Relaxed structures from a DFT study of GaAs (F-43m) with Sn on 3.7% of the Ga sites (8.1×10²⁰ cm⁻³); periodic array of neutral dopants, at the undoped r2SCAN lattice

They can include metastable forms, forms that only their symmetry keeps from distorting, and reference structures, such as a clean host or a free molecule. Many lattices were held, and may come from another functional.

A doped cell (Ga26SnAs27), relaxed in r2SCAN on the undoped crystal's lattice:
{"group": "F-43m", "cell": {"a": 17.004}, "sites": [["As", "4c", 0.25, 0.25, 0.25], ["As", "16e", 0.0833, 0.0833, 0.5833], ["As", "16e", 0.0883, 0.0883, 0.9117], ["As", "24g", 0.0838, 0.25, 0.75], ["As", "48h", 0.0833, 0.0833, 0.2505], ["Ga", "16e", 0.1664, 0.1664, 0.6664], ["Ga", "16e", 0.1668, 0.1668, 0.3332], ["Ga", "24f", 0, 0, 0.3337], ["Ga", "48h", 0.0014, 0.1683, 0.1683], ["Sn", "4a", 0, 0, 0]]}
